Th4Cu3AgAs4O4 (I-42m)

This crystal was built from ThCuAsO (P4/nmm) by replacing 25% of the Cu by Ag in an ordered pattern.

Method
Structure relaxed by r2SCAN in the program VASP. Relaxed separately: PBEsol (VASP) and the machine-learned potential MACE-MPA-0.

Computing times, on virtual CPUs of a shared AMD EPYC server
Method | k-points | One run
r2SCAN (VASP) | 6×6×6 | 5.9 min on 16 CPUs
PBEsol (VASP) | 6×6×6 | 3.3 min on 12 CPUs
MACE-MPA-0 | n/a | under 1 s on 1 CPU
One run is the wall time to compute the 16-atom cell from scratch, at fixed geometry with those k-points, plus any analysis of its bands, orbitals and charges, which differs between methods.

The density of states is a broadened average over interpolated bands, and can be 20% or more from the value at the Fermi level itself.

Properties
Formation energy (eV/atom): r2SCAN gives −2.111, PBEsol gives −1.960, MACE-MPA-0 gives −1.977
Volume per atom (Å³): r2SCAN gives 17.07, PBEsol gives 16.52, MACE-MPA-0 gives 16.99
Bulk modulus (GPa): MACE-MPA-0 gives 127
Density of states within 0.4 eV of E_F (states/eV per atom): r2SCAN gives 0.04, PBEsol gives 0.05

It has no band gap in r2SCAN, and the states at the Fermi level are mainly As p, Cu d and Th f.

Stability
At 0 K, MACE-MPA-0 finds no imaginary vibration in a supercell of 64 atoms. Its r2SCAN energy of mixing from ThCuAsO and ThAgAsO in the P4/nmm structure is +16 meV/atom.

Structure
The crystal is tetragonal (I-42m). Its primitive cell in fractional coordinates:
a, b, c = 5.634, 5.634, 9.48 Å; α, β, γ = 107.29°, 107.29°, 90°
O 0.249 0.249 0.4981
O 0.751 0.751 0.5019
O 0.25 0.75 0.5
O 0.75 0.25 0.5
Ag 0 0 0
Cu 0.5 0.5 0
Cu 0 0.5 0
Cu 0.5 0 0
As 0.1675 0.1675 0.8163
As 0.6488 0.6488 0.8163
As 0.3512 0.8325 0.1837
As 0.8325 0.3512 0.1837
Th 0.922 0.922 0.3428
Th 0.4208 0.4208 0.3428
Th 0.5792 0.078 0.6572
Th 0.078 0.5792 0.6572